Monoclinic SnGeO3 from first principles

SnGeO3 was built from MgGeO3 (C2/c) by replacing Mg by Sn.

Method
PBE: plane-wave DFT (VASP), gave the structure
HSE06@PBE: hybrid DFT (GPAW), at the PBE geometry
MACE-MPA-0: machine-learned potential, relaxed for itself

Computing times, on virtual CPUs of a shared server
Method | k-points | One run
PBE (VASP) | 3×3×4 | not given
HSE06@PBE (GPAW) | 2×2×3 | 5 min on 6 CPUs
MACE-MPA-0 | n/a | under 1 s on 1 CPU
One run is the wall time to compute the 20-atom cell from scratch, at fixed geometry with those k-points, plus any analysis of its bands, orbitals and charges, which differs between methods.

An atom moved by 1.3 Å as the cell relaxed, so its bonds may not be those that it was built with.

Structure
data_SnGeO3
_symmetry_space_group_name_H-M 'C2/c'
_symmetry_Int_Tables_number 15
_cell_length_a 11.07
_cell_length_b 10.037
_cell_length_c 5.724
_cell_angle_alpha 90
_cell_angle_beta 104.1
_cell_angle_gamma 90
loop_
_atom_site_label
_atom_site_fract_x
_atom_site_fract_y
_atom_site_fract_z
O1 0.2383 0.4741 0.0439
O2 0.3849 0.2053 0.3559
O3 0.1128 0.1909 0.1484
Sn1 0 0.139 0.75
Sn2 0 0.3489 0.25
Ge1 0.2548 0.1037 0.2369

Sn has 4 O at 2.18 to 2.38 Å; Ge has 4 O at 1.76 to 1.81 Å.

Properties
Property | Method and value
Band gap (eV) | PBE gives 1.39, HSE06@PBE gives 2.30
Formation energy (eV/atom) | PBE gives −1.446, MACE-MPA-0 gives −1.623
Volume per atom (Å³) | PBE gives 15.42, MACE-MPA-0 gives 15.53
Bulk modulus (GPa) | MACE-MPA-0 gives 53
Harmonic-mean electron mass (m_e) | PBE gives 0.397
Harmonic-mean hole mass (m_e) | PBE gives 1.27

In PBE the gap is indirect; the valence edge is mainly O p and Sn s; the conduction edge is mainly Sn p, O s and Ge s. TASK in the program GPAW has no result, as it didn't converge within the allowed steps.

Stability
At 0 K, MACE-MPA-0 finds no imaginary vibration in a supercell of 40 atoms.